Cubic Cu2AuSb from first principles

Cu2AuSb was built from Li2AuSb (F-43m) by replacing Li by Cu.

Method
VASP relaxed the cell in r2SCAN, with PBE PAW potentials (Cu, Sb, Au), a 520 eV cutoff, Gaussian smearing of 0.1 eV. A copy was also relaxed with PBEsol (VASP) and the machine-learned potential MACE-MPA-0.

Computing times, on virtual CPUs of a shared server
Method | k-points | One run
r2SCAN (VASP) | 10×10×10 | not given
r2SCAN (GPAW) | 10×10×10 | 2 min on 2 CPUs
PBEsol (VASP) | 10×10×10 | not given
SCAN (VASP) | 10×10×10 | not given
MACE-MPA-0 | n/a | under 1 s on 1 CPU
One run is the wall time to compute the 4-atom cell from scratch, at fixed geometry with those k-points, plus any analysis of its bands, orbitals and charges, which differs between methods.

A machine-learned potential finds that this structure, once disturbed, distorts and gains at least 121 meV per atom. The density of states is a broadened average over interpolated bands, and can be 20% or more from the value at the Fermi level itself. The Fermi velocity is from interpolated bands, which at times puts it 10 to 20% too low.

Properties
Property | r2SCAN | PBEsol | MACE-MPA-0
Formation energy (eV/atom) | 0.244 | 0.199 | 0.166
Volume per atom (Å³) | 16.69 | 16.32 | 17.14
Density of states at E_F (states/eV per atom) | 0.41 | 0.48 | n/a
Highest phonon at Γ (cm⁻¹) | n/a | 109 | 110
Mean Fermi velocity (10⁵ m/s) | 5.5 | 5.5 | n/a

It has no band gap in r2SCAN.

Stability
At 0 K, PBEsol finds no imaginary vibration at the zone centre, though MACE-MPA-0 finds it unstable against strain. In r2SCAN it is unstable against its elements.

Structure
The crystal is cubic (F-43m). Its primitive cell in extended XYZ format, in Å:
4
Lattice="0 3.2199 3.2199 3.2199 0 3.2199 3.2199 3.2199 0" pbc="T T T"
Cu 1.61 1.61 1.61
Cu 3.22 3.22 3.22
Sb 0 0 0
Au 4.83 4.83 4.83